Relaxed structures: PbSiN2

In PbSiN2, every Pb atom was replaced by Ge or Ba. Each began in the structure of PbSiN2, and the atoms and the lattice relaxed within its symmetry.

BaSiN2 (P3m1), held on the lattice of PbSiN2, relaxed in PBE+D3(BJ) (Quantum ESPRESSO):
{"group": "P3m1", "cell": {"a": 3.123, "c": 7.125}, "sites": [["Ba", "1b", "1/3", "2/3", 0.4903], ["N", "1a", 0, 0, 0.2718], ["N", "1b", "1/3", "2/3", 0.9512], ["Si", "1a", 0, 0, 0.0367]]}
